Relaxed structures: NaAgCl2

One point defect at a time was put into NaAgCl2: Na vacancy (site 2 of 2); Cl vacancy (site 3 of 4); Ag vacancy (site 2 of 2). The perfect cell has 24 atoms. Its lattice was held, and the atoms relaxed.

A neutral Na vacancy (site 2 of 2) in NaAgCl2 (P2/m), 24-atom cell, spin-polarized, relaxed in PBE (GPAW):
23
Lattice="-6.8378 -4.0175 0.0462 6.8378 -4.0175 -0.0462 -0.0655 4.0175 9.8128" pbc="T T T"
Cl 1 -6.005 1.611
Cl 4.518 -4.018 1.614
Cl 1 -2.03 1.611
Cl -2.314 -4.018 1.775
Na 2.184 -4.018 3.254
Na 2.215 0 3.318
Ag -1.27 -2.068 3.397
Ag 5.568 -1.949 3.351
Cl -0.153 0 4.784
Cl 3.281 -2.059 4.879
Cl -3.557 -1.959 4.926
Cl -0.013 -4.018 4.987
Ag -5.678 -1.983 6.549
Ag 1.159 -2.035 6.502
Na -2.299 0 6.547
Cl 2.229 0 8.003
Cl -0.946 -1.93 8.215
Cl -0.946 1.93 8.215
Cl -4.502 0 8.267
Na 3.41 -1.953 9.717
Ag -0.106 -4.018 9.753
Na -3.427 -2.065 9.763
Ag 0.032 0 9.795

A neutral Cl vacancy (site 3 of 4) in NaAgCl2 (P2/m), 24-atom cell, spin-polarized, relaxed in PBE (GPAW):
23
Lattice="-6.8378 -4.0175 0.0462 6.8378 -4.0175 -0.0462 -0.0655 4.0175 9.8128" pbc="T T T"
Na -3.434 -2.191 0.039
Na 3.404 -2.052 -0.008
Ag 0.04 -4.032 0.098
Cl -2.16 -4.118 1.526
Cl 4.65 -4.238 1.619
Cl 1.188 -2.015 1.688
Cl 1.039 -6.117 1.876
Na -4.255 -4.056 3.207
Na 2.219 -4.006 3.307
Ag 6.02 -2.39 3.644
Ag -0.652 -1.226 3.655
Cl 3.688 -2.052 4.753
Cl -0.048 -3.531 4.922
Cl -3.784 -2.052 5.091
Ag 0.557 -1.226 6.189
Ag 0.722 1.628 6.153
Na -2.315 -4.006 6.537
Na -2.678 -0.038 6.683
Cl -1.135 1.918 7.968
Cl -1.284 -2.015 8.156
Cl 2.092 -0.221 8.179
Cl -4.773 -0.1 8.364
Ag 6.702 -0.014 9.7

A neutral Ag vacancy (site 2 of 2) in NaAgCl2 (P2/m), 24-atom cell, spin-polarized, relaxed in PBE (GPAW):
23
Lattice="-6.8378 -4.0175 0.0462 6.8378 -4.0175 -0.0462 -0.0655 4.0175 9.8128" pbc="T T T"
Ag 0.061 -3.953 0.096
Na -3.285 -2.009 0.075
Ag 0.061 -0.065 0.096
Cl 1.267 -6.026 1.546
Cl 1.224 -2.009 1.579
Cl -2.156 -4.206 1.697
Cl 4.682 -3.829 1.651
Ag -1.142 -6.026 3.256
Na 2.209 -4.035 3.253
Na 2.209 0.018 3.253
Cl -0.171 -4.222 4.832
Cl -0.171 0.205 4.832
Cl -3.61 -2.009 5.023
Cl 3.059 -2.009 5.012
Ag 0.96 -2.009 6.433
Na -2.367 -4.005 6.51
Na -2.367 -0.012 6.51
Ag 1.127 2.009 6.585
Cl -1.016 -2.009 8.025
Cl -4.597 0.016 8.235
Cl 2.241 -0.016 8.188
Cl -1.13 2.009 8.183
Na -3.469 -2.009 9.819
